Computed properties of ZrVNbN3 (P3m1)

This crystal was derived from ZrTiNbN3 (P3m1; itself made from TiN by substitution) by replacing Ti by V.

We optimised the atoms and lattice with plane-wave r2SCAN in our DFT code, keeping the symmetry. For comparison we relaxed it with the hybrid HSE06 (our DFT code) and PBEsol (our DFT code).

Computing times, on virtual CPUs of a shared AMD EPYC server
Method | k-points | One run
r2SCAN (our DFT code) | 14×14×5 | 51 s on 1 CPU
PBEsol (our DFT code) | 14×14×5 | 35 s on 1 CPU
revTPSS (VASP) | 14×14×5 | not given
HSE06 (our DFT code) | 11×11×4 | 88 s on 2 CPUs
HSE12s (our DFT code) | 11×11×4 | 2 min on 2 CPUs
RPA@r2SCAN (VASP) | n/a | not given
One run is the wall time to compute the 6-atom cell from scratch, at fixed geometry with those k-points, plus any analysis of its bands, orbitals and charges, which differs between methods. The RPA's time for a cell covers about twenty starts of its program, on the primitive cell and several k-meshes, which count as one run.

A machine-learned potential finds that this structure, once disturbed, distorts and gains at least 10 meV per atom. HSE06 tends to make a metal's bands too wide and its moments too large, so a GGA is often nearer to measurement. The density of states is a broadened average over interpolated bands, and can be 20% or more from the value at the Fermi level itself. A review of the runs doubts the density of states from HSE12s (our DFT code), as the run may have ended in a false, metastable or unconverged electronic or spin state.

Property | r2SCAN | HSE06 | PBEsol
Formation energy (eV/atom) | −1.351 | −1.244 | −1.372
Volume per atom (Å³) | 10.46 | 10.25 | 10.23
Bulk modulus (GPa) | n/a | 310 | 306
Density of states at E_F (states/eV per atom) | 0.61 | 0.42 | 0.58
Shear modulus (GPa) | n/a | 138 | 147

It has no band gap in r2SCAN, and the states at the Fermi level are mainly V d and Nb d. It has none in HSE06 or HSE12s either. The machine-learned potential MACE-MPA-0 disagrees on the shear modulus, giving 92 GPa.

At 0 K, r2SCAN finds no imaginary vibration at the zone centre, though the machine-learned potential MACE-MPA-0 finds it unstable, with imaginary vibration in a supercell of 24 atoms (down to 87i cm⁻¹). The RPA's numerical error is about 5 meV per atom in a crystal with a clear gap and 15 in one without, or at times three times that, so it doesn't resolve smaller differences. In RPA@r2SCAN (VASP), at the r2SCAN geometry, this crystal's formation energy from the elements is −1.271 eV/atom.

{"space_group": "P3m1 (No. 156)", "abc_angstrom": [3.106, 3.106, 7.511], "angles": [90, 90, 120], "sites": [["N", "1b", 0.3333, 0.6667, 0.8264], ["N", "1a", 0, 0, 0.4862], ["N", "1c", 0.6667, 0.3333, 0.1865], ["V", "1b", 0.3333, 0.6667, 0.3372], ["Zr", "1a", 0, 0, 0.0082], ["Nb", "1c", 0.6667, 0.3333, 0.6554]]}